Hexagonal ZrTiInC from first principles

The starting structure is that of Zr2InN (P6_3/mmc), with N replaced by C and half of the Zr replaced by Ti in one ordered arrangement.

We optimised the atoms and lattice with plane-wave PBEsol in Quantum ESPRESSO, keeping the symmetry. We then ran r2SCAN (GPAW) on the result. For comparison we relaxed it with the machine-learned potential PET-OMat-S.

Computing times, on virtual CPUs of a shared server
Method | k-points | One run
PBEsol (Quantum ESPRESSO) | 13×13×3 | 3.9 min on 8 CPUs
r2SCAN (GPAW) | 13×13×3 | not given
PET-OMat-S | n/a | under 1 s on 1 CPU
One run is the wall time to compute the 8-atom cell from scratch, at fixed geometry with those k-points, plus any analysis of its bands, orbitals and charges, which differs between methods.

The density of states is a broadened average over interpolated bands, and can be 20% or more from the value at the Fermi level itself. The formation energy's elemental references include diamond-cubic C.

data_ZrTiInC
_symmetry_space_group_name_H-M 'P-6m2'
_symmetry_Int_Tables_number 187
_cell_length_a 3.222
_cell_length_b 3.222
_cell_length_c 14.497
_cell_angle_alpha 90
_cell_angle_beta 90
_cell_angle_gamma 120
loop_
_atom_site_label
_atom_site_fract_x
_atom_site_fract_y
_atom_site_fract_z
C1 0 0 0.264
Ti1 0.6667 0.3333 0.3363
Zr1 0.3333 0.6667 0.1753
In1 0.6667 0.3333 0
In2 0.3333 0.6667 0.5

At 0 K, PET-OMat-S finds no imaginary vibration in a supercell of 32 atoms.

Property | Method and value
Formation energy (eV/atom) | PBEsol gives −0.744, PET-OMat-S gives −0.690
Bulk modulus (GPa) | PET-OMat-S gives 112
Density of states within 0.4 eV of E_F (states/eV per atom) | PBEsol gives 0.36, r2SCAN gives 0.31

A sample of this composition has been made, with a cell that fits P63/mmc (Manoun et al., 2009).